Relaxed structures: CaLaPd4Ga2

The outermost plane of Ca on both faces of a (11-20) film of CaLaPd4Ga2 was replaced by Mg, Sr or Ba. The film has 32 atoms in its cell. They relaxed, at the in-plane lattice that an earlier step gave it.

A (11-20) film of CaLaPd4Ga2, about 9 Å thick, relaxed in PBEsol:
32
Lattice="9.3908 0 0 0 7.5575 0 0 0 19.545" pbc="T T F"
La 4.695 1.353 6.357
Ca 0 3.67 6.494
Pd 1.86 1.23 6.583
Pd 7.531 1.23 6.583
Pd 2.977 3.831 6.601
Pd 6.413 3.831 6.601
Ga 2.34 6.298 6.65
Ga 7.05 6.298 6.65
Ca 0 0.034 8.58
La 4.695 4.968 8.622
Ga 2.297 2.529 8.717
Ga 7.093 2.529 8.717
Pd 1.54 5.037 8.739
Pd 7.851 5.037 8.739
Pd 3.14 7.554 8.724
Pd 6.251 7.554 8.724
Pd 1.54 1.258 10.806
Pd 7.851 1.258 10.806
Pd 3.14 3.775 10.821
Pd 6.251 3.775 10.821
Ga 2.297 6.308 10.828
Ga 7.093 6.308 10.828
La 4.695 1.189 10.923
Ca 0 3.812 10.965
Pd 2.977 0.052 12.944
Pd 6.413 0.052 12.944
Ga 2.34 2.519 12.895
Ga 7.05 2.519 12.895
Pd 1.86 5.008 12.961
Pd 7.531 5.008 12.961
Ca 0 7.449 13.051
La 4.695 5.131 13.188

A (11-20) film of CaLaPd4Ga2, about 9 Å thick, relaxed in r2SCAN:
32
Lattice="9.3908 0 0 0 7.5575 0 0 0 19.545" pbc="T T F"
La 4.695 1.315 6.279
Ca 0 3.711 6.419
Pd 1.819 1.227 6.544
Pd 7.572 1.227 6.544
Pd 2.962 3.828 6.555
Pd 6.428 3.828 6.555
Ga 2.325 6.299 6.617
Ga 7.066 6.299 6.617
Ca 0 0.037 8.575
La 4.695 4.965 8.604
Ga 2.283 2.528 8.69
Ga 7.107 2.528 8.69
Pd 1.536 5.041 8.729
Pd 7.854 5.041 8.729
Pd 3.119 7.553 8.711
Pd 6.271 7.553 8.711
Pd 1.536 1.263 10.816
Pd 7.854 1.263 10.816
Pd 3.119 3.775 10.834
Pd 6.271 3.775 10.834
La 4.695 1.187 10.941
Ga 2.283 6.306 10.855
Ga 7.107 6.306 10.855
Ca 0 3.815 10.97
Ga 2.325 2.52 12.928
Ga 7.066 2.52 12.928
Pd 2.962 0.049 12.99
Pd 6.428 0.049 12.99
Pd 1.819 5.006 13.001
Pd 7.572 5.006 13.001
Ca 0 7.489 13.126
La 4.695 5.094 13.265

A (11-20) film of CaLaPd4Ga2, about 9 Å thick, with Mg for the outermost Ca, relaxed in PBEsol:
32
Lattice="9.3908 0 0 0 7.5575 0 0 0 19.8348" pbc="T T F"
La 4.695 1.473 6.564
Pd 2.768 3.822 6.735
Pd 6.623 3.822 6.735
Pd 1.732 1.248 6.787
Pd 7.659 1.248 6.787
Ga 2.281 6.334 6.792
Ga 7.11 6.334 6.792
Mg 0 3.464 7.133
La 4.695 4.962 8.685
Ca 0 0.024 8.785
Pd 3.179 0.014 8.846
Pd 6.212 0.014 8.846
Ga 2.356 2.512 8.903
Ga 7.034 2.512 8.903
Pd 1.54 5.041 8.876
Pd 7.85 5.041 8.876
Ga 2.356 6.291 10.932
Ga 7.034 6.291 10.932
Pd 1.54 1.262 10.959
Pd 7.85 1.262 10.959
Ca 0 3.803 11.05
Pd 3.179 3.792 10.989
Pd 6.212 3.792 10.989
La 4.695 1.183 11.15
Mg 0 7.243 12.702
Ga 2.281 2.555 13.043
Ga 7.11 2.555 13.043
Pd 1.732 5.026 13.047
Pd 7.659 5.026 13.047
Pd 2.768 0.043 13.1
Pd 6.623 0.043 13.1
La 4.695 5.251 13.271

A (11-20) film of CaLaPd4Ga2, about 9 Å thick, with Mg for the outermost Ca, relaxed in r2SCAN:
32
Lattice="9.3908 0 0 0 7.5575 0 0 0 19.8348" pbc="T T F"
La 4.695 1.426 6.491
Pd 1.679 1.244 6.746
Pd 7.712 1.244 6.746
Pd 2.743 3.82 6.69
Pd 6.648 3.82 6.69
Ga 2.267 6.335 6.757
Ga 7.124 6.335 6.757
Mg 0 3.502 7.104
La 4.695 4.96 8.668
Ca 0 0.026 8.786
Pd 3.162 0.015 8.831
Pd 6.229 0.015 8.831
Ga 2.334 2.509 8.872
Ga 7.057 2.509 8.872
Pd 1.544 5.051 8.867
Pd 7.847 5.051 8.867
Pd 1.544 1.272 10.968
Pd 7.847 1.272 10.968
Ca 0 3.805 11.049
Pd 3.162 3.794 11.004
Pd 6.229 3.794 11.004
Ga 2.334 6.288 10.963
Ga 7.057 6.288 10.963
La 4.695 1.181 11.167
Mg 0 7.281 12.731
Pd 2.743 0.042 13.145
Pd 6.648 0.042 13.145
Ga 2.267 2.556 13.078
Ga 7.124 2.556 13.078
Pd 1.679 5.023 13.088
Pd 7.712 5.023 13.088
La 4.695 5.205 13.344

A (11-20) film of CaLaPd4Ga2, about 9 Å thick, with Sr for the outermost Ca, relaxed in PBEsol:
32
Lattice="9.3908 0 0 0 7.5575 0 0 0 19.8348" pbc="T T F"
Sr 0 3.742 6.358
La 4.695 1.316 6.471
Pd 1.901 1.217 6.708
Pd 7.49 1.217 6.708
Pd 3.084 3.829 6.762
Pd 6.306 3.829 6.762
Ga 2.4 6.283 6.794
Ga 6.991 6.283 6.794
Ca 0 0.033 8.704
Ga 2.266 2.537 8.847
Ga 7.125 2.537 8.847
La 4.695 4.982 8.825
Pd 1.54 5.035 8.875
Pd 7.851 5.035 8.875
Pd 3.112 7.553 8.877
Pd 6.279 7.553 8.877
La 4.695 1.203 11.009
Pd 1.54 1.257 10.959
Pd 7.851 1.257 10.959
Pd 3.112 3.774 10.958
Pd 6.279 3.774 10.958
Ga 2.266 6.316 10.987
Ga 7.125 6.316 10.987
Ca 0 3.811 11.131
Ga 2.4 2.504 13.04
Ga 6.991 2.504 13.04
Pd 3.084 0.05 13.073
Pd 6.306 0.05 13.073
Pd 1.901 4.995 13.127
Pd 7.49 4.995 13.127
La 4.695 5.095 13.364
Sr 0 7.521 13.477

A (11-20) film of CaLaPd4Ga2, about 9 Å thick, with Sr for the outermost Ca, relaxed in r2SCAN:
32
Lattice="9.3908 0 0 0 7.5575 0 0 0 19.8348" pbc="T T F"
Sr 0 3.775 6.253
La 4.695 1.282 6.391
Pd 1.867 1.214 6.669
Pd 7.524 1.214 6.669
Pd 3.064 3.828 6.719
Pd 6.327 3.828 6.719
Ga 2.381 6.286 6.765
Ga 7.01 6.286 6.765
Ca 0 0.036 8.695
Ga 2.252 2.536 8.823
Ga 7.139 2.536 8.823
La 4.695 4.977 8.803
Pd 1.532 5.037 8.865
Pd 7.859 5.037 8.865
Pd 3.096 7.553 8.865
Pd 6.295 7.553 8.865
La 4.695 1.198 11.032
Pd 1.532 1.258 10.969
Pd 7.859 1.258 10.969
Pd 3.096 3.775 10.97
Pd 6.295 3.775 10.97
Ga 2.252 6.314 11.011
Ga 7.139 6.314 11.011
Ca 0 3.814 11.139
Pd 3.064 0.05 13.116
Pd 6.327 0.05 13.116
Ga 2.381 2.507 13.07
Ga 7.01 2.507 13.07
Pd 1.867 4.993 13.166
Pd 7.524 4.993 13.166
La 4.695 5.061 13.444
Sr 0 7.554 13.582

A (11-20) film of CaLaPd4Ga2, about 9 Å thick, with Ba for the outermost Ca, relaxed in PBEsol:
32
Lattice="9.3908 0 0 0 7.5575 0 0 0 19.8348" pbc="T T F"
Ba 0 3.774 6.085
La 4.695 1.301 6.487
Pd 1.903 1.208 6.699
Pd 7.487 1.208 6.699
Pd 3.097 3.825 6.767
Pd 6.294 3.825 6.767
Ga 2.419 6.282 6.8
Ga 6.972 6.282 6.8
Ca 0 0.028 8.701
Ga 2.235 2.538 8.841
Ga 7.155 2.538 8.841
La 4.695 4.983 8.83
Pd 3.102 0 8.886
Pd 6.289 0 8.886
Pd 1.535 5.036 8.871
Pd 7.856 5.036 8.871
Pd 3.102 3.778 10.948
Pd 6.289 3.778 10.948
La 4.695 1.204 11.005
Pd 1.535 1.257 10.964
Pd 7.856 1.257 10.964
Ga 2.235 6.317 10.994
Ga 7.155 6.317 10.994
Ca 0 3.807 11.134
Ga 2.419 2.503 13.035
Ga 6.972 2.503 13.035
Pd 3.097 0.047 13.068
Pd 6.294 0.047 13.068
Pd 1.903 4.986 13.136
Pd 7.487 4.986 13.136
La 4.695 5.08 13.347
Ba 0 7.553 13.75

A (11-20) film of CaLaPd4Ga2, about 9 Å thick, with Ba for the outermost Ca, relaxed in r2SCAN:
32
Lattice="9.3908 0 0 0 7.5575 0 0 0 19.8348" pbc="T T F"
Ba 0 3.809 5.933
La 4.695 1.272 6.402
Pd 1.868 1.204 6.66
Pd 7.522 1.204 6.66
Pd 3.068 3.824 6.727
Pd 6.323 3.824 6.727
Ga 2.404 6.287 6.774
Ga 6.987 6.287 6.774
Ca 0 0.03 8.693
Ga 2.22 2.535 8.819
Ga 7.171 2.535 8.819
La 4.695 4.973 8.803
Pd 3.093 0.002 8.874
Pd 6.298 0.002 8.874
Pd 1.528 5.038 8.863
Pd 7.862 5.038 8.863
La 4.695 1.195 11.031
Pd 1.528 1.259 10.972
Pd 7.862 1.259 10.972
Pd 3.093 3.781 10.961
Pd 6.298 3.781 10.961
Ga 2.22 6.314 11.015
Ga 7.171 6.314 11.015
Ca 0 3.808 11.142
Pd 3.068 0.045 13.108
Pd 6.323 0.045 13.108
Ga 2.404 2.508 13.061
Ga 6.987 2.508 13.061
Pd 1.868 4.983 13.175
Pd 7.522 4.983 13.175
La 4.695 5.051 13.432
Ba 0 0.03 13.902
